Relaxed structures: Zn6SSe4Te

One point defect at a time was put into Zn6SSe4Te: Se vacancy (site 3 of 4); Zn interstitial; F interstitial. The perfect cell has 36 atoms. Its lattice was held, and the atoms relaxed.

A neutral Se vacancy (site 3 of 4) in Zn6SSe4Te (P3m1), 36-atom cell, relaxed in PBEsol (VASP):
35
Lattice="0 6.9435 0 -6.0132 -3.4717 0 0 0 19.638" pbc="T T T"
Se -6.011 -1.127 0.641
Se -2.003 -1.121 0.635
Se -4.005 2.351 0.635
Zn -2.025 -1.165 3.078
Zn -3.987 2.306 3.079
Zn 0 2.259 3.097
Te 0 4.598 4.112
Te -2.019 1.126 4.217
Te -3.994 4.599 4.215
Zn -0.002 4.458 6.721
Zn -2.085 1.063 6.884
Zn -3.941 4.54 6.881
Se -0.004 6.826 7.517
Se -1.938 3.351 7.746
Se -4.087 -0.122 7.757
Zn 0 6.375 9.861
Zn -4.63 -0.152 10.287
Zn -1.431 3.327 10.27
Se -3.882 2.224 10.76
Se -2.133 5.702 10.757
Zn -6.006 -0.907 12.829
Zn -1.983 -1.004 13.172
Zn -4.019 2.469 13.174
S -1.944 1.339 13.749
S -4.057 -2.134 13.751
S -6.008 1.301 13.824
Zn -4.04 -2.19 16.099
Zn -1.962 1.281 16.097
Zn -6.008 1.233 16.158
Se -6.008 -3.384 16.973
Se -3.978 0.108 16.964
Se -2.024 3.579 16.965
Zn -6.01 -3.429 19.435
Zn -4.004 0.039 19.432
Zn -2.004 3.51 19.432

A neutral Zn interstitial in Zn6SSe4Te (P3m1), 36-atom cell, relaxed in PBEsol (VASP):
{"group": "P31m", "cell": {"a": 6.943, "c": 19.638}, "sites": [["S", "3c", 0, 0.3325, 0.7076], ["Se", "1a", 0, 0, 0.029], ["Se", "1a", 0, 0, 0.55], ["Se", "2b", "1/3", "2/3", 0.0268], ["Se", "2b", "1/3", "2/3", 0.5535], ["Se", "3c", 0, 0.6502, 0.3898], ["Se", "3c", 0, 0.6666, 0.865], ["Te", "3c", 0, 0.3443, 0.2072], ["Zn", "1a", 0, 0, 0.1511], ["Zn", "1a", 0, 0, 0.2867], ["Zn", "1a", 0, 0, 0.6743], ["Zn", "2b", "1/3", "2/3", 0.1484], ["Zn", "2b", "1/3", "2/3", 0.6768], ["Zn", "3c", 0, 0.321, 0.3489], ["Zn", "3c", 0, 0.3327, 0.8249], ["Zn", "3c", 0, 0.6628, 0.5134], ["Zn", "3c", 0, 0.6675, 0.988]]}

A neutral F interstitial in Zn6SSe4Te (P3m1), 36-atom cell, spin-polarized, relaxed in PBEsol (VASP):
{"group": "P31m", "cell": {"a": 6.943, "c": 19.638}, "sites": [["F", "1a", 0, 0, 0.1169], ["S", "3c", 0, 0.6672, 0.7081], ["Se", "1a", 0, 0, 0.3856], ["Se", "1a", 0, 0, 0.8706], ["Se", "2b", "1/3", "2/3", 0.3889], ["Se", "2b", "1/3", "2/3", 0.8644], ["Se", "3c", 0, 0.3324, 0.5516], ["Se", "3c", 0, 0.345, 0.0291], ["Te", "3c", 0, 0.6423, 0.2147], ["Zn", "1a", 0, 0, 0.5105], ["Zn", "1a", 0, 0, 0.9988], ["Zn", "2b", "1/3", "2/3", 0.5129], ["Zn", "2b", "1/3", "2/3", 0.9875], ["Zn", "3c", 0, 0.2998, 0.1514], ["Zn", "3c", 0, 0.3331, 0.6763], ["Zn", "3c", 0, 0.6639, 0.3476], ["Zn", "3c", 0, 0.6716, 0.8266]]}
